Computed properties of MgZn2Al2Si3N8 (Pm)

This crystal was built from Zn3In2Si3N8 (Pm; itself made from InGa3N4 by substitution) by replacing In by Al, then replacing 33.3% of the Zn by Mg in an ordered pattern.

Method
The geometry is from PBEsol (VASP, 520 eV cutoff) under symmetry constraints. Single-point runs followed with the hybrid HSE06@PBE (GPAW). Values from the machine-learned potential SevenNet-l3i5 follow a separate relaxation.

Computing times, on virtual CPUs of a shared server
Method | k-points | One run
PBEsol (VASP) | 5×8×3 | not given
r2SCAN (VASP) | 5×8×3 | not given
HSE06@PBE (GPAW) | 3×5×2 | 5.3 min on 4 CPUs
SevenNet-l3i5 | n/a | 1.4 s on 1 CPU
One run is the wall time to compute the 16-atom cell from scratch, at fixed geometry with those k-points, plus any analysis of its bands, orbitals and charges, which differs between methods.

Structure
The crystal is monoclinic (Pm). Its primitive cell in extended XYZ format, in Å:
16
Lattice="5.4795 0 -0.0017 0 3.0524 0 -0.4644 0 9.9797" pbc="T T T"
N 0.977 1.526 0.67
N 0.771 1.526 5.507
N 0.077 0 2.871
N 4.895 0 8.16
N 3.642 0 0.532
N 3.225 0 5.68
N 2.486 1.526 3.266
N 2.482 1.526 8.043
Si 0.9 1.526 2.476
Si 3.313 0 7.539
Si 2.373 1.526 5.023
Mg 0.494 1.526 7.453
Zn 5.22 0 4.918
Zn 3.57 0 2.506
Al 5.445 0 0.048
Al 2.783 1.526 0

Mg has 4 N at 1.97 to 2.07 Å; Al has 4 N at 1.83 to 1.94 Å; Zn has 4 N at 1.93 to 2.14 Å.

Stability
At 0 K, SevenNet-l3i5 finds no imaginary vibration in a supercell of 32 atoms.

Properties
Band gap (eV): PBEsol gives 2.07, HSE06@PBE gives 3.61
Formation energy (eV/atom): PBEsol gives −1.047, SevenNet-l3i5 gives −0.945
Volume per atom (Å³): PBEsol gives 10.43, SevenNet-l3i5 gives 10.70
Bulk modulus (GPa): SevenNet-l3i5 gives 180
Harmonic-mean electron mass (m_e): PBEsol gives 0.352
Harmonic-mean hole mass (m_e): PBEsol gives 0.96

In PBEsol the gap is direct; the valence edge is mainly N p and Zn d.